Computed properties of ZrTaNbN3 (Amm2)

The starting structure is that of NbN (P6_3/mmc), with 1/3 of the Nb replaced by Ta and 1/3 of the Nb replaced by Zr in one ordered arrangement.

How was it computed?
Structure relaxed by PBEsol in the program VASP. Relaxed separately: the machine-learned potential PET-OMat-S.

Computing times, on virtual CPUs of a shared server
Method | k-points | One run
PBEsol (VASP) | 10×6×10 | 4.2 min on 8 CPUs
PET-OMat-S | n/a | under 1 s on 1 CPU
One run is the wall time to compute the 12-atom cell from scratch, at fixed geometry with those k-points, plus any analysis of its bands, orbitals and charges, which differs between methods.

The density of states is a broadened average over interpolated bands, and can be 20% or more from the value at the Fermi level itself. The k-mesh alone can make changes of about 3% in the density of states, so its trend here is hardly resolved.

Where are the atoms?
The crystal is orthorhombic (Amm2). Its primitive cell in fractional coordinates:
a, b, c = 3.012, 5.518, 7.975 Å; α, β, γ = 90°, 100.88°, 90°
N 0.0027 0.2416 0.0054
N 0.0027 0.7584 0.0054
N 0.3324 0.2397 0.6648
N 0.3324 0.7603 0.6648
N 0.6647 0.243 0.3295
N 0.6647 0.757 0.3295
Zr 0.4463 0.5 0.8925
Zr 0.7755 0.5 0.551
Nb 0.8884 0 0.7768
Nb 0.1114 0.5 0.2229
Ta 0.2226 0 0.4451
Ta 0.5561 0 0.1123

What is known of its stability?
At 0 K, PET-OMat-S finds no imaginary vibration in a supercell of 24 atoms.

What does the calculation predict?
Property | PBEsol | PET-OMat-S
Formation energy (eV/atom) | −1.515 | −1.319
Volume per atom (Å³) | 10.85 | 11.21
Bulk modulus (GPa) | n/a | 296
Density of states within 0.4 eV of E_F (states/eV per atom) | 0.32 | n/a

It has no band gap in PBEsol, and the states at the Fermi level are mainly Zr d and Nb d.